Orthorhombic CsMnTiF7 from first principles

The starting structure is that of RbMnZrF7 (Cmcm), with Zr replaced by Ti, and Rb replaced by Cs.

VASP relaxed the atoms and the lattice in PBE+U, with PBE PAW potentials (F, Ti_pv, Mn_pv, Cs_sv), a 520 eV cutoff, Gaussian smearing of 0.05 eV, U = 3.9 eV on Mn d and 4×4×3 k-points along the computed cell's own vectors. r2SCAN was run once at that geometry, with no U, from the same starting spins. The spins are collinear and spin–orbit coupling is left out, so no moment has an orbital part. An atom's moment is the part within a sphere round it, so the atoms' moments needn't add up to the cell's. In a test, such moments on V to Ni lay typically 0.2 to 0.4 μB from measured ordered moments. In a test, a search of spin orders like the one below ended with antiparallel spins for three in four known antiferromagnets, and with parallel ones for seven in eight ferromagnets.

Computing times, on virtual CPUs of a shared Intel Xeon server
Method | k-points | Work | Runs | Total CPU time
PBE+U (VASP) | 4×4×3 | 1 cell of 20 atoms, relaxed | 3 | 71 min
r2SCAN (VASP) | 4×4×3 | 1 cell of 20 atoms, fixed geometry | 1 | 56 min
A total includes any relaxation, mostly from another method's geometry, and further runs for band edges, spin states, other properties or references, whose cells and meshes can differ.

The PBE+U formation energy is against the pure elements, each relaxed by the same method but with no U on Mn. It includes the fitted corrections of Wang et al. (2021) that the Materials Project uses: −0.462 eV for each F and −1.668 eV for each Mn. In a test on known compounds, such values lay typically 0.05 eV per atom from measured enthalpies, and over 0.18 in one case of ten. It doesn't show whether the crystal is stable against other compounds.

Net spin moment of the 20-atom cell: PBE+U gives 10.00 μB, r2SCAN gives 10.01 μB
Formation energy: PBE+U gives −3.391 eV/atom
Volume: PBE+U gives 15.30 Å³ per atom

In PBE+U the state given has parallel spins, and a gap at the computed k-points. Its spins started with sizes of 0.6 μB on Ti and 5 μB on Mn. The crystal was first relaxed from a start with parallel spins, and one other pattern of signs was then tried at that geometry. The first state is the one given. The other had antiparallel spins that cancel, and lay within 1 meV per atom of Mn of it, above or below. So small a difference leaves the true order open. The relaxation kept the symmetry of the atoms and their starting spins. Any distortions of under 0.02 Å were then averaged out.

The crystal is orthorhombic, Cmcm (No. 63), with a = 6.520 Å, b = 11.314 Å, c = 8.297 Å. These and the sites are of the conventional cell, and the computed one has 20 atoms.

Element | Site | Position | Spin moment in PBE+U (μB) | Spin moment in r2SCAN (μB)
F | 8g | 0.2078, 0.3549, 1/4 | 0.01 | 0.01
F | 8g | 0.3202, 0.1621, 1/4 | 0.01 | 0.02
F | 8f | 0, 0.1938, 0.5200 | 0.01 | 0.02
F | 4c | 0, 0.0152, 3/4 | 0.01 | 0.01
Ti | 4c | 0, 0.1885, 3/4 | 0.05 | 0.06
Mn | 4c | 0, 0.1890, 1/4 | 4.68 | 4.62
Cs | 4b | 0, 1/2, 0 | 0.00 | 0.00